Orthorhombic LaScGe2 from first principles

LaScGe2 was modelled from YScGe2 (Amm2) by replacing Y by La.

We optimised the atoms and lattice with plane-wave r2SCAN in our DFT code, keeping the symmetry. For comparison we relaxed it with PBEsol (our DFT code).

Computing times, on virtual CPUs of a shared AMD EPYC server
Method | k-points | One run
r2SCAN (our DFT code) | 10×10×10 | 87 s on 1 CPU
PBEsol (our DFT code) | 10×10×10 | 61 s on 1 CPU
MS-B86bl (VASP) | 10×10×10 | not given
TPSS (VASP) | 10×10×10 | not given
HSE06 (our DFT code) | 8×8×8 | 93 s on 4 CPUs
One run is the wall time to compute the 4-atom cell from scratch, at fixed geometry with those k-points, plus any analysis of its bands, orbitals and charges, which differs between methods.

The plasma energy is the unscreened one, from the bands' slopes on the Fermi surface, which was sampled on a fine grid of its own, and not on the k-mesh. It is not the plasmon's energy, which is shifted by transitions between bands. Among metals that have been measured, Drude fits to optical data mostly come within 10% of such values for simple and noble metals. They are up to about 40% lower for transition metals and their compounds, and lower still for strongly correlated ones. The mean over directions is a root mean square. The resistivity is only the part that phonons cause in a perfect, ordered crystal, by the Boltzmann equation with harmonic phonons and no thermal expansion. In tests, half of 74 compounds measured 1.1 to 2 times r2SCAN's value, or 1.2 to 2.1 times PBEsol's, in part from their defects. A quarter measured more, carbides often several times as much, and a few about a third less than was computed. With a mean free path under about 3 nm a real metal's resistivity begins to saturate. That is left out, and may be why PBEsol puts titanium's and vanadium's about 25% high. Vanadium's is 60% high in r2SCAN, which makes its coupling too strong. The mean over directions is the inverse of the mean conductivity, and is near a polycrystal's value.

data_LaScGe2
_symmetry_space_group_name_H-M 'Amm2'
_symmetry_Int_Tables_number 38
_cell_length_a 3.973
_cell_length_b 4.323
_cell_length_c 10.935
_cell_angle_alpha 90
_cell_angle_beta 90
_cell_angle_gamma 90
loop_
_atom_site_label
_atom_site_fract_x
_atom_site_fract_y
_atom_site_fract_z
Sc1 0.5 0 0.7329
Ge1 0 0 0.2752
Ge2 0.5 0 0.4361
La1 0 0 0.0037

Property | Method and value
Formation energy (eV/atom) | r2SCAN gives −0.802, PBEsol gives −0.783
Volume per atom (Å³) | r2SCAN gives 23.48, PBEsol gives 22.70
Resistivity from phonons at 300 K (mean over directions), in μΩ cm | r2SCAN gives 88.2, PBEsol gives 61.7
Drude plasma energy (mean over directions), in eV | r2SCAN gives 2.98, PBEsol gives 3.02

It has no band gap in r2SCAN, and the states at the Fermi level are mainly Sc d and La d. It has none in HSE06 either.

At 0 K, r2SCAN finds no imaginary vibration in a supercell of 256 atoms.